Relaxed structures: ZrSn2S5Se

In ZrSn2S5Se, every Sn atom was replaced by Ti, Pt or Pb. Each began in the structure of ZrSn2S5Se, and the atoms and the lattice relaxed within its symmetry.

ZrSn2S5Se (P3m1), relaxed in vdW-DF3-opt2 (Quantum ESPRESSO):
{"group": "P3m1", "cell": {"a": 3.701, "c": 17.602}, "sites": [["S", "1a", 0, 0, 0.2505], ["S", "1a", 0, 0, 0.581], ["S", "1c", "2/3", "1/3", 0.0904], ["S", "1c", "2/3", "1/3", 0.4185], ["S", "1c", "2/3", "1/3", 0.7442], ["Se", "1a", 0, 0, 0.9127], ["Sn", "1b", "1/3", "2/3", 0.0059], ["Sn", "1b", "1/3", "2/3", 0.3344], ["Zr", "1b", "1/3", "2/3", 0.6624]]}

ZrSn2S5Se (P3m1), relaxed in r2SCAN+rVV10 (our DFT code):
{"group": "P3m1", "cell": {"a": 3.693, "c": 17.914}, "sites": [["S", "1a", 0, 0, 0.2538], ["S", "1a", 0, 0, 0.583], ["S", "1c", "2/3", "1/3", 0.0864], ["S", "1c", "2/3", "1/3", 0.4161], ["S", "1c", "2/3", "1/3", 0.7432], ["Se", "1a", 0, 0, 0.9148], ["Sn", "1b", "1/3", "2/3", 0.0048], ["Sn", "1b", "1/3", "2/3", 0.3349], ["Zr", "1b", "1/3", "2/3", 0.663]]}

ZrTi2S5Se (P3m1), relaxed in r2SCAN+D3(BJ) (our DFT code):
{"group": "P3m1", "cell": {"a": 3.522, "c": 17.411}, "sites": [["S", "1a", 0, 0, 0.253], ["S", "1a", 0, 0, 0.576], ["S", "1c", "2/3", "1/3", 0.0864], ["S", "1c", "2/3", "1/3", 0.4089], ["S", "1c", "2/3", "1/3", 0.7494], ["Se", "1a", 0, 0, 0.9212], ["Ti", "1b", "1/3", "2/3", 0.0114], ["Ti", "1b", "1/3", "2/3", 0.331], ["Zr", "1b", "1/3", "2/3", 0.6626]]}

ZrTi2S5Se (P3m1), relaxed in rVV10 (our DFT code):
{"group": "P3m1", "cell": {"a": 3.558, "c": 17.472}, "sites": [["S", "1a", 0, 0, 0.2524], ["S", "1a", 0, 0, 0.575], ["S", "1c", "2/3", "1/3", 0.0873], ["S", "1c", "2/3", "1/3", 0.4099], ["S", "1c", "2/3", "1/3", 0.7498], ["Se", "1a", 0, 0, 0.9197], ["Ti", "1b", "1/3", "2/3", 0.0122], ["Ti", "1b", "1/3", "2/3", 0.3313], ["Zr", "1b", "1/3", "2/3", 0.6623]]}

ZrTi2S5Se (P3m1), relaxed in vdW-DF3-opt2 (Quantum ESPRESSO):
{"group": "P3m1", "cell": {"a": 3.502, "c": 17.271}, "sites": [["S", "1a", 0, 0, 0.2514], ["S", "1a", 0, 0, 0.5739], ["S", "1c", "2/3", "1/3", 0.0883], ["S", "1c", "2/3", "1/3", 0.4108], ["S", "1c", "2/3", "1/3", 0.751], ["Se", "1a", 0, 0, 0.9191], ["Ti", "1b", "1/3", "2/3", 0.0118], ["Ti", "1b", "1/3", "2/3", 0.3313], ["Zr", "1b", "1/3", "2/3", 0.6623]]}

ZrTi2S5Se (P3m1), relaxed in LDA (VASP):
{"group": "P3m1", "cell": {"a": 3.44, "c": 16.687}, "sites": [["S", "1a", 0, 0, 0.2488], ["S", "1a", 0, 0, 0.5712], ["S", "1c", "2/3", "1/3", 0.0904], ["S", "1c", "2/3", "1/3", 0.4132], ["S", "1c", "2/3", "1/3", 0.755], ["Se", "1a", 0, 0, 0.9162], ["Ti", "1b", "1/3", "2/3", 0.0111], ["Ti", "1b", "1/3", "2/3", 0.3312], ["Zr", "1b", "1/3", "2/3", 0.6629]]}

ZrTi2S5Se (P3m1), relaxed in HSE06+D3(BJ) (our DFT code):
{"group": "P3m1", "cell": {"a": 3.471, "c": 16.794}, "sites": [["S", "1a", 0, 0, 0.2503], ["S", "1a", 0, 0, 0.5732], ["S", "1c", "2/3", "1/3", 0.0888], ["S", "1c", "2/3", "1/3", 0.4119], ["S", "1c", "2/3", "1/3", 0.7535], ["Se", "1a", 0, 0, 0.9176], ["Ti", "1b", "1/3", "2/3", 0.0104], ["Ti", "1b", "1/3", "2/3", 0.3311], ["Zr", "1b", "1/3", "2/3", 0.6632]]}

ZrPt2S5Se (P3m1), relaxed in r2SCAN+D3(BJ) (our DFT code):
{"group": "P3m1", "cell": {"a": 3.611, "c": 16.162}, "sites": [["Pt", "1b", "1/3", "2/3", 0.0191], ["Pt", "1b", "1/3", "2/3", 0.3214], ["S", "1a", 0, 0, 0.2481], ["S", "1a", 0, 0, 0.5712], ["S", "1c", "2/3", "1/3", 0.0937], ["S", "1c", "2/3", "1/3", 0.3955], ["S", "1c", "2/3", "1/3", 0.7533], ["Se", "1a", 0, 0, 0.9358], ["Zr", "1b", "1/3", "2/3", 0.6619]]}

ZrPt2S5Se (P3m1), relaxed in rVV10 (our DFT code):
{"group": "P3m1", "cell": {"a": 3.672, "c": 16.113}, "sites": [["Pt", "1b", "1/3", "2/3", 0.0184], ["Pt", "1b", "1/3", "2/3", 0.3223], ["S", "1a", 0, 0, 0.2471], ["S", "1a", 0, 0, 0.5704], ["S", "1c", "2/3", "1/3", 0.0949], ["S", "1c", "2/3", "1/3", 0.3982], ["S", "1c", "2/3", "1/3", 0.7542], ["Se", "1a", 0, 0, 0.9326], ["Zr", "1b", "1/3", "2/3", 0.6618]]}

ZrPt2S5Se (P3m1), relaxed in vdW-DF3-opt2 (Quantum ESPRESSO):
{"group": "P3m1", "cell": {"a": 3.623, "c": 15.74}, "sites": [["Pt", "1b", "1/3", "2/3", 0.0216], ["Pt", "1b", "1/3", "2/3", 0.3194], ["S", "1a", 0, 0, 0.2437], ["S", "1a", 0, 0, 0.5681], ["S", "1c", "2/3", "1/3", 0.0984], ["S", "1c", "2/3", "1/3", 0.3961], ["S", "1c", "2/3", "1/3", 0.7562], ["Se", "1a", 0, 0, 0.9349], ["Zr", "1b", "1/3", "2/3", 0.6617]]}

ZrPt2S5Se (P3m1), relaxed in LDA (VASP):
{"group": "P3m1", "cell": {"a": 3.586, "c": 15.154}, "sites": [["Pt", "1b", "1/3", "2/3", 0.0226], ["Pt", "1b", "1/3", "2/3", 0.3181], ["S", "1a", 0, 0, 0.2409], ["S", "1a", 0, 0, 0.5654], ["S", "1c", "2/3", "1/3", 0.1008], ["S", "1c", "2/3", "1/3", 0.3962], ["S", "1c", "2/3", "1/3", 0.7599], ["Se", "1a", 0, 0, 0.9338], ["Zr", "1b", "1/3", "2/3", 0.6622]]}

ZrPt2S5Se (P3m1), relaxed in HSE06+D3(BJ) (our DFT code):
{"group": "P3m1", "cell": {"a": 3.576, "c": 15.347}, "sites": [["Pt", "1b", "1/3", "2/3", 0.0211], ["Pt", "1b", "1/3", "2/3", 0.3192], ["S", "1a", 0, 0, 0.243], ["S", "1a", 0, 0, 0.567], ["S", "1c", "2/3", "1/3", 0.0986], ["S", "1c", "2/3", "1/3", 0.3963], ["S", "1c", "2/3", "1/3", 0.7584], ["Se", "1a", 0, 0, 0.9342], ["Zr", "1b", "1/3", "2/3", 0.6622]]}

ZrPb2S5Se (P3m1), relaxed in rVV10 (our DFT code):
{"group": "P3m1", "cell": {"a": 3.867, "c": 17.344}, "sites": [["Pb", "1b", "1/3", "2/3", 0.012], ["Pb", "1b", "1/3", "2/3", 0.3293], ["S", "1a", 0, 0, 0.2372], ["S", "1a", 0, 0, 0.5825], ["S", "1c", "2/3", "1/3", 0.1044], ["S", "1c", "2/3", "1/3", 0.42], ["S", "1c", "2/3", "1/3", 0.7418], ["Se", "1a", 0, 0, 0.9111], ["Zr", "1b", "1/3", "2/3", 0.6618]]}

ZrPb2S5Se (P3m1), relaxed in vdW-DF3-opt2 (Quantum ESPRESSO):
{"group": "P3m1", "cell": {"a": 3.808, "c": 17.217}, "sites": [["Pb", "1b", "1/3", "2/3", 0.0133], ["Pb", "1b", "1/3", "2/3", 0.3278], ["S", "1a", 0, 0, 0.2358], ["S", "1a", 0, 0, 0.5817], ["S", "1c", "2/3", "1/3", 0.1057], ["S", "1c", "2/3", "1/3", 0.4183], ["S", "1c", "2/3", "1/3", 0.7425], ["Se", "1a", 0, 0, 0.913], ["Zr", "1b", "1/3", "2/3", 0.6618]]}

ZrPb2S5Se (P3m1), relaxed in LDA (VASP):
{"group": "P3m1", "cell": {"a": 3.78, "c": 16.508}, "sites": [["Pb", "1b", "1/3", "2/3", 0.0163], ["Pb", "1b", "1/3", "2/3", 0.3241], ["S", "1a", 0, 0, 0.2275], ["S", "1a", 0, 0, 0.5799], ["S", "1c", "2/3", "1/3", 0.1134], ["S", "1c", "2/3", "1/3", 0.417], ["S", "1c", "2/3", "1/3", 0.7453], ["Se", "1a", 0, 0, 0.9142], ["Zr", "1b", "1/3", "2/3", 0.6623]]}

ZrPb2S5Se (P3m1), relaxed in r2SCAN+rVV10 (our DFT code):
{"group": "P3m1", "cell": {"a": 3.786, "c": 17.764}, "sites": [["Pb", "1b", "1/3", "2/3", 0.007], ["Pb", "1b", "1/3", "2/3", 0.333], ["S", "1a", 0, 0, 0.2463], ["S", "1a", 0, 0, 0.5846], ["S", "1c", "2/3", "1/3", 0.0943], ["S", "1c", "2/3", "1/3", 0.4198], ["S", "1c", "2/3", "1/3", 0.7411], ["Se", "1a", 0, 0, 0.9114], ["Zr", "1b", "1/3", "2/3", 0.6626]]}

ZrPb2S5Se (P3m1), relaxed in HSE06+D3(BJ) (our DFT code):
{"group": "P3m1", "cell": {"a": 3.736, "c": 17.072}, "sites": [["Pb", "1b", "1/3", "2/3", 0.0069], ["Pb", "1b", "1/3", "2/3", 0.3331], ["S", "1a", 0, 0, 0.2444], ["S", "1a", 0, 0, 0.5815], ["S", "1c", "2/3", "1/3", 0.0963], ["S", "1c", "2/3", "1/3", 0.4219], ["S", "1c", "2/3", "1/3", 0.7445], ["Se", "1a", 0, 0, 0.9087], ["Zr", "1b", "1/3", "2/3", 0.6627]]}

ZrPb2S5Se (P3m1), held on the lattice of ZrSn2S5Se, relaxed in r2SCAN+D3(BJ) (our DFT code):
{"group": "P3m1", "cell": {"a": 3.69, "c": 17.877}, "sites": [["Pb", "1b", "1/3", "2/3", 0.0054], ["Pb", "1b", "1/3", "2/3", 0.3348], ["S", "1a", 0, 0, 0.2469], ["S", "1a", 0, 0, 0.5828], ["S", "1c", "2/3", "1/3", 0.0936], ["S", "1c", "2/3", "1/3", 0.4226], ["S", "1c", "2/3", "1/3", 0.7429], ["Se", "1a", 0, 0, 0.9084], ["Zr", "1b", "1/3", "2/3", 0.6626]]}

ZrPb2S5Se (P3m1), held on the lattice of ZrSn2S5Se, relaxed in rVV10 (our DFT code):
{"group": "P3m1", "cell": {"a": 3.756, "c": 17.68}, "sites": [["Pb", "1b", "1/3", "2/3", 0.0092], ["Pb", "1b", "1/3", "2/3", 0.3331], ["S", "1a", 0, 0, 0.2412], ["S", "1a", 0, 0, 0.5808], ["S", "1c", "2/3", "1/3", 0.101], ["S", "1c", "2/3", "1/3", 0.4242], ["S", "1c", "2/3", "1/3", 0.7428], ["Se", "1a", 0, 0, 0.9063], ["Zr", "1b", "1/3", "2/3", 0.6614]]}

ZrPb2S5Se (P3m1), held on the lattice of ZrSn2S5Se, relaxed in vdW-DF3-opt2 (Quantum ESPRESSO):
{"group": "P3m1", "cell": {"a": 3.701, "c": 17.599}, "sites": [["Pb", "1b", "1/3", "2/3", 0.0093], ["Pb", "1b", "1/3", "2/3", 0.3328], ["S", "1a", 0, 0, 0.2411], ["S", "1a", 0, 0, 0.5803], ["S", "1c", "2/3", "1/3", 0.1009], ["S", "1c", "2/3", "1/3", 0.4236], ["S", "1c", "2/3", "1/3", 0.7433], ["Se", "1a", 0, 0, 0.9072], ["Zr", "1b", "1/3", "2/3", 0.6615]]}

ZrPb2S5Se (P3m1), held on the lattice of ZrSn2S5Se, relaxed in LDA (VASP):
{"group": "P3m1", "cell": {"a": 3.651, "c": 17.208}, "sites": [["Pb", "1b", "1/3", "2/3", 0.0095], ["Pb", "1b", "1/3", "2/3", 0.3319], ["S", "1a", 0, 0, 0.2382], ["S", "1a", 0, 0, 0.5791], ["S", "1c", "2/3", "1/3", 0.1032], ["S", "1c", "2/3", "1/3", 0.4244], ["S", "1c", "2/3", "1/3", 0.7453], ["Se", "1a", 0, 0, 0.9064], ["Zr", "1b", "1/3", "2/3", 0.6619]]}

ZrPb2S5Se (P3m1), held on the lattice of ZrSn2S5Se, relaxed in HSE06+D3(BJ) (our DFT code):
{"group": "P3m1", "cell": {"a": 3.649, "c": 17.228}, "sites": [["Pb", "1b", "1/3", "2/3", 0.0054], ["Pb", "1b", "1/3", "2/3", 0.3344], ["S", "1a", 0, 0, 0.2446], ["S", "1a", 0, 0, 0.5803], ["S", "1c", "2/3", "1/3", 0.0957], ["S", "1c", "2/3", "1/3", 0.4241], ["S", "1c", "2/3", "1/3", 0.7463], ["Se", "1a", 0, 0, 0.9063], ["Zr", "1b", "1/3", "2/3", 0.663]]}
